MnP2GeSe6 (C2)

The starting structure is that of NiPS3 (C2/m), with S replaced by Se and Ni replaced by equal parts of Mn and Ge in one ordered arrangement.

VASP relaxed the cell in rev-vdW-DF2, with PBE PAW potentials (P, Mn_pv, Ge_d, Se), a 500 eV cutoff, Gaussian smearing of 0.02 eV. That geometry also served for PBE (GPAW).

Computing times, on virtual CPUs of a shared server
Method | k-points | One run
rev-vdW-DF2 (VASP) | 5×5×4 | not given
PBE (GPAW) | 5×5×4 | 3 min on 2 CPUs
One run is the wall time to compute the 10-atom cell from scratch, at fixed geometry with those k-points, plus any analysis of its bands, orbitals and charges, which differs between methods.

The formation energy's elemental references include antiferromagnetic fcc Mn and orthorhombic P. In rev-vdW-DF2, the conduction edge lies off the points of symmetry and was only roughly located, which at times puts the electron mass 10% or more off. In rev-vdW-DF2, the valence edge lies off the points of symmetry and was only roughly located, which at times puts the hole mass 10% or more off. The spins were started parallel, and another order may lie lower.

The crystal is monoclinic (C2). Its primitive cell in POSCAR format:
MnP2GeSe6
1.0
3.2355 -5.6192 0.0139
3.2355 5.6192 0.0139
-2.1113 0 6.6956
P Mn Ge Se
2 1 1 6
Direct
0.054 0.0532 0.1671
0.9468 0.946 0.8329
0.3323 0.6677 0
0.667 0.333 0
0.1067 0.4244 0.2573
0.5756 0.8933 0.7427
0.2365 0.2609 0.744
0.7391 0.7635 0.256
0.4012 0.0591 0.2594
0.9409 0.5988 0.7406

Mn has 6 Se at 2.68 to 2.69 Å; Ge has 6 Se at 2.86 to 2.87 Å.

Property | rev-vdW-DF2 | PBE
Band gap (eV) | 0.42 | 0.45
Formation energy (eV/atom) | −0.172 | n/a
Spin moment per atom (μB) | 0.50 | 0.50
Volume per atom (Å³) | 24.38 | n/a
Harmonic-mean electron mass (m_e) | 1.489 | 1.317
Harmonic-mean hole mass (m_e) | 0.66 | 0.69

In rev-vdW-DF2 the valence edge is mainly Se p and Mn d; the conduction edge is mainly Mn d and Se p. Local-orbital LDA in the program SIESTA disagrees on the harmonic-mean electron mass, giving 1.938 m_e.